Relaxed structures: LiSbS2

One point defect at a time was put into LiSbS2: S vacancy (6-fold site); S vacancy (5-fold site); Cu interstitial. The perfect cell has 48 atoms. Its lattice was held, and the atoms relaxed.

LiSbS2 (R-3), relaxed in r2SCAN (our DFT code):
{"group": "R-3", "cell": {"a": 14.022, "c": 9.395}, "sites": [["Li", "18f", 0.0132, 0.4227, 0.1748], ["S", "18f", 0.0055, 0.5795, 0.3387], ["S", "18f", 0.0479, 0.8715, 0.316], ["Sb", "18f", 0.0519, 0.8791, 0.8179]]}

LiSbS2 (R-3), relaxed in PBEsol (our DFT code):
{"group": "R-3", "cell": {"a": 13.787, "c": 9.116}, "sites": [["Li", "18f", 0.0176, 0.4295, 0.174], ["S", "18f", 0.0017, 0.5782, 0.3393], ["S", "18f", 0.0504, 0.8709, 0.3168], ["Sb", "18f", 0.0552, 0.8811, 0.8272]]}

LiSbS2 (R-3), relaxed in r2SCAN+D4 (our DFT code):
{"group": "R-3", "cell": {"a": 13.915, "c": 9.275}, "sites": [["Li", "18f", 0.0146, 0.4251, 0.1735], ["S", "18f", 0.0035, 0.5787, 0.3387], ["S", "18f", 0.0488, 0.8711, 0.3198], ["Sb", "18f", 0.0528, 0.8801, 0.8182]]}

LiSbS2 (R-3), relaxed in PBEsol+D3(BJ) (SIESTA):
{"group": "R-3", "cell": {"a": 13.609, "c": 8.796}, "sites": [["Li", "18f", 0.0126, 0.4289, 0.1696], ["S", "18f", 0.0052, 0.4243, 0.6646], ["S", "18f", 0.0509, 0.8695, 0.3355], ["Sb", "18f", 0.0544, 0.8824, 0.8234]]}

A neutral S vacancy (6-fold site) in LiSbS2 (R-3), 48-atom cell, relaxed in r2SCAN (our DFT code):
47
Lattice="0 -8.0955 -6.2634 7.0109 -4.0477 6.2634 -7.0109 -4.0477 6.2634" pbc="T T T"
S 1.594 -9.593 -3.398
S -2.122 -8.662 -3.286
S 0.605 -5.896 -3.349
Li -1.169 -4.224 -1.477
Li 3.973 -9.053 -1.437
S 2.906 -11.033 0.011
S 1.055 -4.136 0.044
S -0.661 -10.303 0.12
S 2.021 -7.561 0.07
S -1.689 -6.551 0.084
Sb 1.427 -9.608 1.322
Sb -2.216 -8.757 1.323
Sb 0.365 -6.083 1.35
Li 4.101 -7.03 1.58
Li -3.094 -4.996 1.625
Li -1.18 -12.332 1.69
Sb -4.84 -11.452 1.732
Sb 5.45 -10.668 1.693
Sb -0.49 -2.098 1.659
S 4.13 -9.168 3.032
S -1.011 -3.992 3.048
S 3.052 -5.103 3.139
S 1.163 -12.199 3.246
S -2.972 -11.109 3.189
S -4.095 -6.944 3.229
Li 3.164 -10.988 4.467
Sb 0.561 -14.06 4.642
Li -4.226 -9.174 4.632
Sb 4.937 -4.66 4.564
Li 1.207 -3.977 4.618
Sb -5.392 -5.503 4.661
Sb -0.478 -10.214 4.832
Sb -1.575 -6.657 4.809
Li -2.557 -3.155 4.757
Sb 2.075 -7.494 4.868
S 1.623 -9.721 6.101
S -2.112 -8.685 6.098
S 0.579 -5.992 6.112
S 4 -7.034 6.232
S -1.098 -12.055 6.268
S -2.871 -5.206 6.251
Li -3.981 -7.214 7.703
Li 2.797 -5.124 7.742
Li 0.817 -11.656 7.992
S -0.507 -10.208 9.624
S -1.47 -6.512 9.621
S 2.236 -7.479 9.695

A neutral S vacancy (6-fold site) in LiSbS2 (R-3), 48-atom cell, relaxed in PBEsol (our DFT code):
47
Lattice="0 -7.9601 -6.077 6.8936 -3.98 6.077 -6.8936 -3.98 6.077" pbc="T T T"
S 1.61 -9.421 -3.297
S 0.597 -5.751 -3.272
S -2.114 -8.545 -3.181
Li -2.529 -10.957 -1.459
Li -1.1 -4.211 -1.455
Li 3.821 -8.918 -1.419
S 2.89 -10.877 0.035
S -0.612 -10.142 0.143
S 2.039 -7.395 0.076
S -1.676 -6.421 0.093
S 1.051 -4.012 0.06
Sb -2.219 -8.653 1.346
Sb 1.469 -9.405 1.4
Sb 0.352 -5.958 1.406
Li 4.081 -6.824 1.533
Sb -0.447 -2.082 1.524
Li -1.078 -12.174 1.628
Sb -4.746 -11.23 1.586
Sb 5.323 -10.512 1.555
Li -3.117 -4.919 1.584
S 4.007 -8.991 2.925
S -1.006 -3.961 2.964
S -2.868 -10.892 3.084
S -3.999 -6.861 3.128
S 2.933 -5.046 3.073
S 1.129 -11.965 3.15
Li 3.176 -10.848 4.368
Li -4.166 -9.092 4.501
Sb 4.841 -4.627 4.525
Li 1.108 -3.868 4.513
Sb 0.46 -13.82 4.575
Sb -0.441 -10.053 4.6
Sb 2.036 -7.336 4.634
Sb -1.583 -6.571 4.57
Sb -5.281 -5.384 4.591
S 1.635 -9.581 5.923
S -2.109 -8.564 5.924
S 0.553 -5.874 5.942
S 3.977 -6.9 6.037
S -1.089 -11.909 6.061
S -2.85 -5.08 6.051
Li -3.814 -7.063 7.492
Li 2.719 -5.132 7.535
Li 0.821 -11.453 7.698
S -0.509 -10.071 9.334
S -1.523 -6.406 9.309
S 2.21 -7.316 9.398

A neutral S vacancy (6-fold site) in LiSbS2 (R-3), 48-atom cell, relaxed in r2SCAN+D4 (our DFT code):
47
Lattice="0 -8.034 -6.1835 6.9577 -4.017 6.1835 -6.9577 -4.017 6.1835" pbc="T T T"
S 1.597 -9.523 -3.327
S 0.602 -5.837 -3.289
S -2.12 -8.609 -3.213
Li -1.146 -4.212 -1.476
Li 3.915 -8.988 -1.439
S 2.9 -10.959 0.023
S 2.029 -7.486 0.048
S -0.634 -10.233 0.094
S -1.678 -6.489 0.05
S 1.048 -4.079 0.05
Sb 1.433 -9.515 1.323
Sb -2.222 -8.708 1.278
Sb 0.357 -6.034 1.343
Li 4.088 -6.944 1.556
Li -3.092 -4.964 1.596
Sb -0.471 -2.09 1.631
Li -1.139 -12.254 1.653
Sb -4.806 -11.359 1.696
Sb 5.391 -10.602 1.665
S 4.075 -9.087 2.99
S -1.01 -3.983 3.013
S -2.924 -11.01 3.133
S 2.999 -5.076 3.114
S 1.15 -12.083 3.211
S -4.041 -6.901 3.186
Li 3.172 -10.923 4.444
Sb 4.9 -4.639 4.521
Sb 0.531 -13.951 4.593
Li -4.198 -9.133 4.579
Sb -5.351 -5.448 4.598
Li 1.162 -3.928 4.583
Sb -1.573 -6.621 4.743
Li -2.552 -3.086 4.687
Sb -0.459 -10.131 4.764
Sb 2.049 -7.424 4.802
S 1.624 -9.656 6.057
S -2.114 -8.63 6.053
S 3.988 -6.972 6.15
S 0.569 -5.936 6.074
S -1.091 -11.986 6.177
S -2.865 -5.151 6.165
Li -3.917 -7.151 7.619
Li 2.762 -5.12 7.662
Li 0.829 -11.58 7.871
S -0.511 -10.142 9.469
S 2.221 -7.407 9.539
S -1.481 -6.461 9.471

A neutral S vacancy (6-fold site) in LiSbS2 (R-3), 48-atom cell, relaxed in PBEsol+D3(BJ) (SIESTA):
47
Lattice="0 -7.8574 -5.8639 6.8047 -3.9287 5.8639 -6.8047 -3.9287 5.8639" pbc="T T T"
S 1.601 -9.329 -2.995
S 0.583 -5.68 -2.987
S -2.137 -8.472 -2.911
Li -1.063 -4.087 -1.452
Li -2.612 -10.755 -1.439
Li 3.801 -8.838 -1.413
S 2.08 -7.277 -0.059
S -1.62 -6.3 -0.085
S 2.904 -10.778 0.017
S -0.571 -10.024 -0.014
S 1.058 -3.873 0.025
Sb -2.247 -8.542 1.168
Sb 0.371 -5.896 1.341
Sb 1.456 -9.243 1.36
Li -1.027 -11.952 1.52
Sb -4.734 -11.115 1.547
Sb 5.248 -10.408 1.54
Li 4.012 -6.718 1.467
Li -3.017 -4.902 1.488
Sb -0.438 -2.045 1.51
S 3.875 -8.841 2.873
S 2.802 -5 2.95
S -1.03 -4.004 2.895
S 1.125 -11.73 3.01
S -2.757 -10.699 2.961
S -3.871 -6.842 2.957
Li 3.071 -10.744 4.307
Sb 4.798 -4.553 4.348
Sb 0.462 -13.666 4.399
Li -4.043 -8.981 4.384
Sb -1.536 -6.503 4.44
Sb -5.255 -5.32 4.359
Li 1.033 -3.826 4.403
Sb -0.435 -9.884 4.477
Sb 1.982 -7.235 4.493
S -1.086 -11.834 5.881
S 1.625 -9.469 5.878
S -2.107 -8.454 5.892
S 3.994 -6.784 5.856
S 0.542 -5.772 5.9
S -2.884 -4.961 5.858
Li -3.784 -6.901 7.283
Li 2.725 -5.071 7.299
Li 0.893 -11.475 7.404
S -0.542 -9.954 8.816
S -1.519 -6.3 8.838
S 2.183 -7.216 8.889

A neutral S vacancy (5-fold site) in LiSbS2 (R-3), 48-atom cell, relaxed in r2SCAN (our DFT code):
47
Lattice="0 -8.0955 -6.2634 7.0109 -4.0477 6.2634 -7.0109 -4.0477 6.2634" pbc="T T T"
S -2.158 -8.616 -3.353
S 0.52 -6.02 -3.312
Li -2.779 -11.029 -1.438
Li 4.055 -9.059 -1.441
Li -1.196 -4.166 -1.435
S 2.835 -10.948 -0.025
S -3.99 -9.108 -0.027
S 1.142 -4.061 0.098
S -0.609 -10.192 0.184
S 2.091 -7.462 0.205
S -1.582 -6.457 0.269
Sb 1.536 -9.53 1.425
Sb -2.132 -8.684 1.408
Sb 0.505 -5.908 1.509
Li 4.233 -6.986 1.641
Li -1.279 -12.301 1.664
Sb 5.398 -10.604 1.677
Li -3.034 -4.874 1.705
Sb -5.131 -11.759 1.787
Sb -0.364 -1.913 1.754
S -3.187 -11.278 3.131
S 4.078 -9.164 3.074
S 1.077 -12.213 3.155
S -4.131 -6.99 3.167
S 3.016 -5.017 3.196
S -0.902 -3.804 3.177
Sb 0.525 -14.113 4.54
Sb -5.451 -5.528 4.549
Li 3.095 -11.209 4.604
Li -4.266 -9.243 4.582
Sb 4.954 -4.682 4.6
Li 1.15 -3.997 4.695
Sb -0.44 -10.255 4.753
Sb 2.047 -7.475 4.842
Sb -1.593 -6.616 4.803
S -2.139 -8.714 5.985
S 1.572 -9.663 6.052
S 0.527 -6.005 6.126
S -1.046 -12.076 6.204
S 3.971 -6.999 6.219
S -2.935 -5.209 6.224
Li -3.647 -7.462 7.54
Li 1.216 -12.075 7.711
Li 2.792 -5.113 7.7
S 2.178 -7.533 9.546
S -0.594 -10.246 9.576
S -1.541 -6.564 9.562

A neutral S vacancy (5-fold site) in LiSbS2 (R-3), 48-atom cell, relaxed in PBEsol (our DFT code):
47
Lattice="0 -7.9601 -6.077 6.8936 -3.98 6.077 -6.8936 -3.98 6.077" pbc="T T T"
S -2.128 -8.517 -3.246
S 0.507 -5.872 -3.212
Li -2.718 -10.795 -1.444
Li 3.907 -8.875 -1.389
Li -1.106 -4.161 -1.391
S 2.836 -10.803 0.005
S -3.981 -9.037 0.015
S 1.132 -3.935 0.112
S -0.572 -10.084 0.171
S 2.089 -7.315 0.177
S -1.615 -6.379 0.236
Sb 5.273 -10.467 1.54
Sb 1.553 -9.342 1.474
Sb -2.08 -8.62 1.464
Sb 0.438 -5.796 1.538
Li -1.152 -12.163 1.6
Sb -4.992 -11.406 1.568
Li 4.16 -6.782 1.581
Li -3.071 -4.859 1.641
Sb -0.307 -1.903 1.561
S -3.057 -11.002 2.987
S 3.979 -8.988 2.972
S -0.914 -3.795 3.025
S 1.074 -11.972 3.062
S -4.023 -6.892 3.072
S 2.907 -4.974 3.131
Sb 0.451 -13.86 4.486
Li 3.133 -11.009 4.478
Sb -0.385 -10.082 4.531
Li -4.208 -9.135 4.454
Sb -5.346 -5.416 4.487
Sb 2.014 -7.306 4.611
Sb -1.598 -6.522 4.582
Sb 4.865 -4.671 4.593
Li 1.065 -3.894 4.595
S -2.126 -8.598 5.811
S 1.599 -9.518 5.88
S -1.035 -11.907 6.01
S 3.968 -6.873 6.031
S 0.501 -5.889 5.968
S -2.921 -5.086 6.042
Li -3.521 -7.27 7.386
Li 1.119 -11.774 7.498
Li 2.73 -5.115 7.508
S -0.58 -10.113 9.293
S 2.141 -7.378 9.25
S -1.594 -6.438 9.293

A neutral S vacancy (5-fold site) in LiSbS2 (R-3), 48-atom cell, relaxed in r2SCAN+D4 (our DFT code):
47
Lattice="0 -8.034 -6.1835 6.9577 -4.017 6.1835 -6.9577 -4.017 6.1835" pbc="T T T"
S -2.145 -8.565 -3.276
S 0.514 -5.96 -3.234
Li -2.762 -10.926 -1.442
Li 4.002 -8.985 -1.427
Li -1.161 -4.156 -1.43
S 2.835 -10.877 -0.021
S -3.984 -9.064 -0.021
S -0.595 -10.132 0.147
S 1.131 -4.005 0.099
S 2.089 -7.398 0.167
S -1.586 -6.414 0.229
Sb 1.534 -9.445 1.415
Sb -2.109 -8.641 1.394
Sb 0.483 -5.865 1.492
Li -1.232 -12.225 1.629
Li 4.204 -6.902 1.607
Sb 5.353 -10.54 1.652
Li -3.036 -4.86 1.67
Sb -0.345 -1.907 1.719
Sb -5.083 -11.648 1.759
S 4.03 -9.086 3.033
S 1.07 -12.1 3.114
S -3.128 -11.162 3.083
S -4.079 -6.946 3.126
S -0.909 -3.808 3.125
S 2.967 -4.99 3.163
Sb 0.497 -14.005 4.485
Li -4.232 -9.188 4.537
Sb -5.407 -5.473 4.49
Li 3.102 -11.119 4.562
Sb 4.918 -4.665 4.555
Sb -0.42 -10.172 4.688
Sb -1.588 -6.577 4.739
Li 1.117 -3.952 4.657
Sb 2.026 -7.405 4.775
S -2.13 -8.658 5.944
S 1.578 -9.594 6.007
S -1.036 -12.004 6.124
S 3.966 -6.937 6.137
S 0.52 -5.949 6.083
S -2.932 -5.152 6.143
Li -3.609 -7.368 7.477
Li 1.186 -11.965 7.627
Li 2.769 -5.103 7.621
S -0.589 -10.181 9.422
S 2.163 -7.464 9.388
S -1.557 -6.507 9.412

A neutral S vacancy (5-fold site) in LiSbS2 (R-3), 48-atom cell, relaxed in PBEsol+D3(BJ) (SIESTA):
47
Lattice="0 -7.8574 -5.8639 6.8047 -3.9287 5.8639 -6.8047 -3.9287 5.8639" pbc="T T T"
S -2.105 -8.429 -2.937
S 0.514 -5.758 -2.911
Li -2.751 -10.672 -1.459
Li 3.83 -8.808 -1.383
Li -1.054 -4.06 -1.4
S 2.872 -10.733 -0.018
S -0.553 -9.998 -0.017
S -4.013 -8.992 0.012
S 2.084 -7.25 -0.024
S -1.629 -6.316 0.012
S 1.1 -3.831 0.047
Sb 1.515 -9.221 1.402
Sb -1.998 -8.505 1.376
Sb 0.413 -5.793 1.414
Li -1.077 -11.954 1.501
Sb -4.896 -11.191 1.548
Sb 5.225 -10.362 1.534
Li 4.026 -6.69 1.474
Li -2.989 -4.874 1.532
Sb -0.259 -1.881 1.582
S 1.082 -11.736 2.928
S -2.887 -10.781 2.926
S 3.86 -8.824 2.906
S -3.882 -6.857 2.931
S -0.971 -3.885 2.925
S 2.781 -4.958 2.986
Sb 0.418 -13.698 4.299
Sb -5.294 -5.334 4.288
Li 3.033 -10.813 4.352
Sb -0.386 -9.904 4.432
Li -4.059 -8.982 4.353
Sb 4.832 -4.606 4.398
Sb 1.988 -7.219 4.513
Sb -1.531 -6.438 4.466
Li 1.014 -3.859 4.458
S -1.043 -11.833 5.846
S -2.092 -8.477 5.809
S 1.6 -9.422 5.864
S 4.029 -6.751 5.885
S 0.511 -5.782 5.941
S -2.947 -4.957 5.866
Li -3.628 -7.052 7.187
Li 1.057 -11.649 7.305
Li 2.77 -5.046 7.298
S -0.574 -10.001 8.789
S 2.116 -7.271 8.765
S -1.618 -6.324 8.808

A neutral Cu interstitial in LiSbS2 (R-3), 48-atom cell, relaxed in r2SCAN (our DFT code):
49
Lattice="0 -8.0955 -6.2634 7.0109 -4.0477 6.2634 -7.0109 -4.0477 6.2634" pbc="T T T"
S 1.702 -9.702 -3.255
S -2.024 -8.689 -3.276
S 0.696 -6.009 -3.293
Li -1.005 -4.275 -1.557
Li -2.697 -11.083 -1.515
Li 4.05 -9.067 -1.496
S 3.037 -11.096 0.018
S -3.901 -9.224 0.016
S 1.197 -4.159 0.022
S 2.28 -7.611 0.147
S -1.434 -6.595 0.087
S -0.482 -10.267 0.167
Cu -2.065 -4.773 1.255
Sb 1.657 -9.663 1.424
Sb -1.98 -8.756 1.448
Sb 0.665 -6.109 1.377
Li -5.689 -8.039 1.467
Li -1.087 -12.299 1.641
Sb -4.834 -11.597 1.705
Sb 5.579 -10.689 1.708
Li 4.331 -7.137 1.677
Sb -0.381 -2.066 1.745
S -2.89 -11.1 3.094
S 4.194 -9.265 3.128
S -0.999 -4.001 3.12
S 1.173 -12.235 3.191
S -3.955 -7.102 3.249
S 3.114 -5.207 3.183
Sb 0.634 -14.154 4.595
Li 3.19 -11.27 4.65
Li -4.153 -9.238 4.649
Sb -5.297 -5.603 4.602
Sb 5.05 -4.713 4.569
Li 1.34 -3.996 4.641
Sb -1.52 -6.659 4.742
Sb -0.407 -10.272 4.806
Sb 2.184 -7.587 4.828
S -1.97 -8.682 6.145
S 0.676 -6.089 6.136
S -0.987 -12.162 6.221
S 1.606 -9.707 6.172
S -2.848 -5.207 6.191
S 4.121 -7.09 6.255
Li -3.912 -7.243 7.741
Li 2.908 -5.149 7.744
Li 0.126 -8.142 7.806
S -0.445 -10.225 9.488
S 2.179 -7.594 9.508
S -1.408 -6.626 9.505

A neutral Cu interstitial in LiSbS2 (R-3), 48-atom cell, relaxed in PBEsol (our DFT code):
49
Lattice="0 -7.9601 -6.077 6.8936 -3.98 6.077 -6.8936 -3.98 6.077" pbc="T T T"
S -2.015 -8.574 -3.164
S 0.668 -5.876 -3.173
S 1.717 -9.55 -3.145
Li -2.645 -10.83 -1.498
Li 3.94 -8.955 -1.479
Li -0.96 -4.221 -1.522
S 3.038 -10.925 0.036
S -3.88 -9.104 0.025
S -1.43 -6.522 0.012
S 1.163 -4.027 0.028
S -0.445 -10.148 0.134
S 2.284 -7.447 0.125
Cu -2.071 -4.761 1.204
Sb 0.623 -6.008 1.388
Sb 1.66 -9.468 1.47
Sb -1.925 -8.664 1.471
Li -0.995 -12.158 1.574
Sb -4.759 -11.354 1.577
Sb 5.444 -10.537 1.583
Li 4.282 -6.924 1.613
Sb -0.327 -2.064 1.621
S -2.782 -10.892 2.993
S 4.057 -9.075 3.028
S -0.992 -4.002 3.032
S 1.166 -11.964 3.113
S -3.837 -6.995 3.115
S 2.989 -5.142 3.111
Sb 0.597 -13.905 4.534
Li 3.177 -11.045 4.54
Li -4.075 -9.136 4.519
Sb -1.504 -6.561 4.538
Sb -5.179 -5.492 4.516
Sb 4.962 -4.67 4.509
Li 1.247 -3.869 4.532
Sb -0.37 -10.111 4.602
Sb 2.135 -7.423 4.62
S -0.981 -12.007 6.029
S 1.61 -9.551 6.021
S -1.973 -8.555 5.994
S 0.648 -5.94 5.999
S -2.834 -5.087 5.998
S 4.08 -6.961 6.074
Li 1.236 -11.834 7.515
Li -3.763 -7.096 7.521
Li 2.842 -5.131 7.537
Li 0.107 -8.006 7.579
S -0.442 -10.084 9.178
S 2.153 -7.435 9.2
S -1.422 -6.511 9.211

A neutral Cu interstitial in LiSbS2 (R-3), 48-atom cell, relaxed in r2SCAN+D4 (our DFT code):
49
Lattice="0 -8.034 -6.1835 6.9577 -4.017 6.1835 -6.9577 -4.017 6.1835" pbc="T T T"
S 1.704 -9.635 -3.188
S -2.022 -8.636 -3.208
S 0.686 -5.948 -3.222
Li -2.674 -10.979 -1.504
Li 4.008 -9.011 -1.49
Li -0.992 -4.245 -1.543
S 3.039 -11.023 0.025
S -3.892 -9.168 0.022
S -1.432 -6.557 0.044
S 1.185 -4.101 0.024
S -0.468 -10.213 0.132
S 2.277 -7.538 0.116
Cu -2.082 -4.769 1.243
Sb 1.657 -9.574 1.415
Sb -1.95 -8.711 1.435
Sb 0.648 -6.066 1.358
Li -5.667 -7.957 1.463
Li -1.055 -12.231 1.606
Li 4.306 -7.047 1.641
Sb -4.807 -11.493 1.677
Sb 5.524 -10.623 1.681
Sb -0.359 -2.057 1.722
S -2.843 -11.01 3.049
S 4.138 -9.177 3.084
S 3.065 -5.173 3.149
S -0.995 -3.994 3.089
S 1.171 -12.119 3.156
S -3.905 -7.048 3.191
Sb 0.62 -14.048 4.548
Sb -5.246 -5.55 4.547
Sb 5.015 -4.691 4.521
Li 3.178 -11.174 4.6
Li -4.117 -9.186 4.594
Li 1.305 -3.944 4.594
Sb -0.389 -10.195 4.735
Sb -1.512 -6.616 4.671
Sb 2.157 -7.511 4.754
S -0.98 -12.088 6.14
S 1.61 -9.636 6.116
S -1.972 -8.622 6.09
S 0.664 -6.021 6.085
S -2.841 -5.158 6.11
S 4.099 -7.03 6.17
Li 0.119 -8.079 7.709
Li -3.852 -7.177 7.653
Li 2.879 -5.136 7.658
S -0.443 -10.164 9.345
S 2.174 -7.525 9.364
S -1.413 -6.569 9.365
